Relaxed structures: LaSO

The amount of Cl in LaSO was varied, by putting it in place of one S atom in cells of 36, 24 and 12 atoms. In each cell the atoms and the lattice relaxed.

Cl substituting for S in LaSO (Cmce), 8.33% Cl, spin-polarized, relaxed in PBEsol (VASP):
36
Lattice="0 -5.8224 -5.8126 -6.5924 3.0041 -5.9054 6.5924 3.0041 -5.9054" pbc="T T T"
S 0 0.845 -16.755
La -2.137 0.15 -14.674
La 2.137 0.15 -14.674
S 0 2.427 -13.966
O -3.314 -1.365 -13.196
O 3.314 -1.365 -13.196
S 0 -0.51 -12.468
S 0 5.161 -12.408
La -2.158 3.072 -11.79
La 2.158 3.072 -11.79
La -2.122 -2.813 -11.706
La 2.122 -2.813 -11.706
S 0 1.099 -11.124
O -3.329 -1.334 -10.258
O 3.329 -1.334 -10.258
O -3.303 1.59 -10.297
O 3.303 1.59 -10.297
S 0 -1.855 -9.914
S 0 3.733 -9.546
La -2.094 0.084 -8.842
La 2.094 0.084 -8.842
S 0 2.318 -7.999
Cl 0 -3.817 -7.836
O -3.295 1.519 -7.382
O 3.295 1.519 -7.382
O -3.249 -1.429 -7.333
O 3.249 -1.429 -7.333
S 0 -0.74 -6.66
La -2.106 -2.896 -5.83
La 2.106 -2.896 -5.83
S 0 0.783 -5.199
O -3.262 1.537 -4.404
O 3.262 1.537 -4.404
S 0 -2.14 -3.693
La -2.119 0 -2.926
La 2.119 0 -2.926

Cl substituting for S in LaSO (Cmce), 12.5% Cl, spin-polarized, relaxed in PBEsol (VASP):
24
Lattice="6.5742 -2.9448 0.0392 -0.0007 5.8099 5.8063 0.0006 -5.9664 5.963" pbc="T T T"
O 3.3 -1.473 1.506
La 2.12 -0.051 2.949
La 4.447 -3.006 3.001
S 0 -3.72 3.72
Cl 0.002 1.972 3.841
O 3.286 -1.552 4.435
O 3.293 1.376 4.399
O 3.295 -4.5 4.476
S 0.001 -0.812 5.132
La 2.093 -3.009 5.944
La 4.457 -0.087 5.896
La 2.139 2.865 5.852
La 4.459 -5.946 5.977
S 0.01 0.672 6.617
S 6.564 -8.159 6.743
O 3.284 1.395 7.337
O 3.238 -4.49 7.425
O 3.326 -1.544 7.372
S 6.569 -5.013 7.906
S 0.003 3.569 8.04
La 2.106 -0.148 8.824
La 4.476 -3.081 8.852
O 3.274 -1.649 10.324
S 0 -0.9 11.019
